Relaxed structures: MgHg2Zn2Te5

In MgHg2Zn2Te5, one Mg atom in 5 was replaced by Al or Au. All runs used one cell of 50 atoms, in which the atoms and the lattice relaxed.

MgHg2Zn2Te5 (I-4m2), relaxed in r2SCAN:
{"group": "I-4m2", "cell": {"a": 4.485, "c": 32.085}, "sites": [["Hg", "4e", 0, 0, 0.3035], ["Mg", "2b", 0, 0, 0.5], ["Te", "2c", 0, 0.5, 0.25], ["Te", "4f", 0, 0.5, 0.0516], ["Te", "4f", 0, 0.5, 0.6427], ["Zn", "4e", 0, 0, 0.0975]]}

MgHg2Zn2Te5 (I-4m2), relaxed in r2SCAN+SOC:
{"group": "I-4m2", "cell": {"a": 4.481, "c": 32.012}, "sites": [["Hg", "4e", 0, 0, 0.3032], ["Mg", "2b", 0, 0, 0.5], ["Te", "2c", 0, 0.5, 0.25], ["Te", "4f", 0, 0.5, 0.0518], ["Te", "4f", 0, 0.5, 0.6433], ["Zn", "4e", 0, 0, 0.0978]]}

Al substituting for Mg in MgHg2Zn2Te5 (I-4m2), 1 in 5, relaxed in r2SCAN:
{"group": "I-4", "cell": {"a": 10.038, "c": 32.122}, "sites": [["Al", "2a", 0, 0, 0], ["Hg", "4e", 0, 0, 0.1975], ["Hg", "8g", 0.0954, 0.2987, 0.3037], ["Hg", "8g", 0.0988, 0.3019, 0.6964], ["Mg", "8g", 0.1031, 0.2994, 0.4991], ["Te", "2c", 0, 0.5, 0.25], ["Te", "4f", 0, 0.5, 0.051], ["Te", "4f", 0, 0.5, 0.6406], ["Te", "8g", 0.0952, 0.8094, 0.9507], ["Te", "8g", 0.0962, 0.7992, 0.551], ["Te", "8g", 0.1007, 0.7994, 0.7497], ["Te", "8g", 0.1009, 0.7999, 0.1429], ["Te", "8g", 0.1036, 0.7995, 0.3587], ["Zn", "4e", 0, 0, 0.4026], ["Zn", "8g", 0.0951, 0.3007, 0.0975], ["Zn", "8g", 0.1047, 0.299, 0.9028]]}

Al substituting for Mg in MgHg2Zn2Te5 (I-4m2), 1 in 5, relaxed in PBEsol:
{"group": "I-4", "cell": {"a": 9.964, "c": 31.829}, "sites": [["Al", "2c", 0, 0.5, 0.25], ["Hg", "4f", 0, 0.5, 0.0523], ["Hg", "8g", 0.0962, 0.7991, 0.5535], ["Hg", "8g", 0.0989, 0.8016, 0.9466], ["Mg", "8g", 0.1033, 0.7992, 0.749], ["Te", "2b", 0, 0, 0.5], ["Te", "4e", 0, 0, 0.1088], ["Te", "4e", 0, 0, 0.3016], ["Te", "8g", 0.0954, 0.309, 0.2], ["Te", "8g", 0.0959, 0.2991, 0.8017], ["Te", "8g", 0.1007, 0.2993, 0.9997], ["Te", "8g", 0.1007, 0.3001, 0.3934], ["Te", "8g", 0.1034, 0.2994, 0.6081], ["Zn", "4f", 0, 0.5, 0.6521], ["Zn", "8g", 0.0955, 0.8004, 0.3478], ["Zn", "8g", 0.1041, 0.7989, 0.1525]]}

Al substituting for Mg in MgHg2Zn2Te5 (I-4m2), 1 in 5, relaxed in r2SCAN+SOC:
{"group": "I-4", "cell": {"a": 10.031, "c": 32.034}, "sites": [["Al", "2c", 0, 0.5, 0.25], ["Hg", "4f", 0, 0.5, 0.0523], ["Hg", "8g", 0.0958, 0.7988, 0.5534], ["Hg", "8g", 0.099, 0.8017, 0.9467], ["Mg", "8g", 0.1031, 0.7994, 0.7491], ["Te", "2b", 0, 0, 0.5], ["Te", "4e", 0, 0, 0.1087], ["Te", "4e", 0, 0, 0.3012], ["Te", "8g", 0.0953, 0.3093, 0.2005], ["Te", "8g", 0.0962, 0.2992, 0.8012], ["Te", "8g", 0.1006, 0.2994, 0.9997], ["Te", "8g", 0.1008, 0.2999, 0.3935], ["Te", "8g", 0.1034, 0.2995, 0.6081], ["Zn", "4f", 0, 0.5, 0.6522], ["Zn", "8g", 0.0953, 0.8008, 0.3479], ["Zn", "8g", 0.1046, 0.7991, 0.1524]]}

Au substituting for Mg in MgHg2Zn2Te5 (I-4m2), 1 in 5, relaxed in r2SCAN:
{"group": "I-4", "cell": {"a": 10.007, "c": 32.041}, "sites": [["Au", "2c", 0, 0.5, 0.25], ["Hg", "4f", 0, 0.5, 0.054], ["Hg", "8g", 0.0991, 0.7999, 0.9462], ["Hg", "8g", 0.1006, 0.8003, 0.5539], ["Mg", "8g", 0.102, 0.8013, 0.7502], ["Te", "2b", 0, 0, 0.5], ["Te", "4e", 0, 0, 0.1074], ["Te", "4e", 0, 0, 0.3018], ["Te", "8g", 0.0983, 0.3031, 0.1992], ["Te", "8g", 0.0998, 0.3001, 0.3924], ["Te", "8g", 0.1, 0.2994, 0.8016], ["Te", "8g", 0.1002, 0.3, 0.6073], ["Te", "8g", 0.1003, 0.3002, 0.0001], ["Zn", "4f", 0, 0.5, 0.6529], ["Zn", "8g", 0.0975, 0.7986, 0.1534], ["Zn", "8g", 0.1014, 0.7973, 0.3464]]}

Au substituting for Mg in MgHg2Zn2Te5 (I-4m2), 1 in 5, relaxed in PBEsol:
{"group": "I-4", "cell": {"a": 9.925, "c": 31.789}, "sites": [["Au", "2c", 0, 0.5, 0.25], ["Hg", "4f", 0, 0.5, 0.0539], ["Hg", "8g", 0.099, 0.8, 0.9464], ["Hg", "8g", 0.1006, 0.8003, 0.5537], ["Mg", "8g", 0.1024, 0.8015, 0.7503], ["Te", "2b", 0, 0, 0.5], ["Te", "4e", 0, 0, 0.1071], ["Te", "4e", 0, 0, 0.3024], ["Te", "8g", 0.0976, 0.3046, 0.1989], ["Te", "8g", 0.0998, 0.3, 0.3928], ["Te", "8g", 0.1, 0.2993, 0.8022], ["Te", "8g", 0.1003, 0.3, 0.6069], ["Te", "8g", 0.1003, 0.3002, 0.0001], ["Zn", "4f", 0, 0.5, 0.6525], ["Zn", "8g", 0.0971, 0.7986, 0.1531], ["Zn", "8g", 0.1017, 0.7972, 0.3468]]}

Au substituting for Mg in MgHg2Zn2Te5 (I-4m2), 1 in 5, relaxed in r2SCAN+SOC:
{"group": "I-4", "cell": {"a": 9.98, "c": 32.078}, "sites": [["Au", "2a", 0, 0, 0], ["Hg", "4e", 0, 0, 0.196], ["Hg", "8g", 0.0989, 0.2998, 0.6965], ["Hg", "8g", 0.1005, 0.2999, 0.3036], ["Mg", "8g", 0.1033, 0.3017, 0.5002], ["Te", "2c", 0, 0.5, 0.25], ["Te", "4f", 0, 0.5, 0.052], ["Te", "4f", 0, 0.5, 0.6431], ["Te", "8g", 0.098, 0.8042, 0.9488], ["Te", "8g", 0.0995, 0.7989, 0.5517], ["Te", "8g", 0.1, 0.8001, 0.3568], ["Te", "8g", 0.1001, 0.7997, 0.143], ["Te", "8g", 0.1002, 0.8002, 0.7503], ["Zn", "4e", 0, 0, 0.4027], ["Zn", "8g", 0.0971, 0.2986, 0.9031], ["Zn", "8g", 0.1015, 0.2974, 0.0968]]}
